Relaxed structures: Ge5SiN8

One point defect at a time was put into Ge5SiN8: N vacancy (site 2 of 8); Ge vacancy (site 4 of 5); Ge vacancy (site 5 of 5). The perfect cell has 28 atoms. Its lattice was held, and the atoms relaxed.

A neutral N vacancy (site 2 of 8) in Ge5SiN8 (Pm), 28-atom cell, relaxed in PBEsol:
27
Lattice="0 -6.1085 0 7.9728 0 0.0035 -3.9834 3.0542 6.9241" pbc="T T T"
N 2.425 -4.581 0.217
N 2.411 -1.527 0.19
Ge 2.519 -3.042 1.213
Ge 2.519 -0.012 1.213
Ge 5.674 -3.041 1.635
Ge 5.674 -0.014 1.635
N 6.619 -4.581 2.038
N 6.625 -1.527 2.097
N 3.979 -3.055 2.329
N 3.979 0 2.329
N 1.024 -3.053 2.385
N 1.024 -0.002 2.385
Si 0.228 -4.581 2.725
Si 0.223 -1.527 2.843
Ge 3.768 -3.072 4.15
Ge 3.768 0.017 4.15
N 0.034 -1.527 4.571
N 2.964 -1.527 4.714
N 2.897 1.527 4.703
N -2.46 -3.076 4.752
N -2.46 0.022 4.752
Ge -1.459 1.527 5.202
Ge -1.669 -1.527 5.297
Ge 1.288 1.527 5.673
Ge 1.452 -1.527 5.754
N 1.396 -3.059 6.742
N 1.396 0.005 6.742

A neutral Ge vacancy (site 4 of 5) in Ge5SiN8 (Pm), 28-atom cell, spin-polarized, relaxed in PBEsol:
27
Lattice="0 -6.1085 0 7.9728 0 0.0035 -3.9834 3.0542 6.9241" pbc="T T T"
N 2.474 -4.586 0.23
N 2.474 -1.522 0.23
Ge 2.523 -3.054 1.223
Ge 2.477 0 1.263
Ge 5.76 -3.054 1.619
Ge 5.764 0 1.686
N 6.661 -4.569 2.143
N 6.661 -1.54 2.143
N 4.041 -3.054 2.266
N 4.018 0 2.299
N 1.061 -3.054 2.407
N 0.995 0 2.369
Si 0.272 -4.584 2.893
Si 0.272 -1.524 2.893
Ge 3.751 -3.054 4.085
N 2.765 -1.54 4.394
N 2.765 1.54 4.394
N -0.007 -1.54 4.602
N -0.007 1.54 4.602
N -2.618 0 4.784
N -2.578 -3.054 4.866
Ge -1.723 -1.493 5.301
Ge -1.723 1.493 5.301
Ge 1.474 -1.531 5.704
Ge 1.474 1.531 5.704
N 1.548 0 6.716
N 1.552 -3.054 6.763

A neutral Ge vacancy (site 5 of 5) in Ge5SiN8 (Pm), 28-atom cell, spin-polarized, relaxed in PBEsol:
27
Lattice="0 -6.1085 0 7.9728 0 0.0035 -3.9834 3.0542 6.9241" pbc="T T T"
N 2.574 -4.581 0.195
N 2.461 -1.527 0.226
Ge 2.58 -3.049 1.212
Ge 2.58 -0.005 1.212
Ge 5.732 -3.057 1.587
Ge 5.732 0.002 1.587
N 6.661 -1.527 2.049
N 6.688 -4.581 2.087
N 1.075 -3.049 2.326
N 4.03 -3.036 2.349
N 1.075 -0.005 2.326
N 4.03 -0.018 2.349
Si 0.325 -4.581 2.788
Si 0.27 -1.527 2.779
Ge 3.711 -3.097 4.18
Ge 3.711 0.042 4.18
N 0.009 -1.527 4.505
N -0.016 1.527 4.475
N 2.753 1.527 4.606
N 2.918 -1.527 4.686
N -2.542 -3.065 4.857
N -2.542 0.011 4.857
Ge -1.663 -1.527 5.278
Ge -1.631 1.527 5.33
Ge 1.411 -1.527 5.724
N 1.253 -3.037 6.748
N 1.253 -0.017 6.748
